Relaxed structures: InAlO3

In InAlO3, every In atom was replaced by Y or Lu. Each began in the structure of InAlO3, and the atoms and the lattice relaxed within its symmetry.

LuAlO3 (C2/m), unstable to distortion according to a learned potential, relaxed in PBE (GPAW):
{"group": "C2/m", "cell": {"a": 11.337, "b": 3.141, "c": 6.812, "beta": 104.94}, "sites": [["Al", "4i", 0.1633, 0.5, 0.3523], ["Lu", "4i", 0.1243, 0, 0.8288], ["O", "4i", 0.004, 0.5, 0.2209], ["O", "4i", 0.1634, 0, 0.5204], ["O", "4i", 0.2144, 0, 0.1615]]}

LuAlO3 (C2/m), held on the lattice of InAlO3, relaxed in PBE (GPAW):
{"group": "C2/m", "cell": {"a": 11.339, "b": 3.093, "c": 6.644, "beta": 104.67}, "sites": [["Al", "4i", 0.1648, 0.5, 0.3481], ["Lu", "4i", 0.1217, 0, 0.8286], ["O", "4i", 0.0059, 0.5, 0.2175], ["O", "4i", 0.1625, 0, 0.5202], ["O", "4i", 0.2145, 0, 0.1626]]}
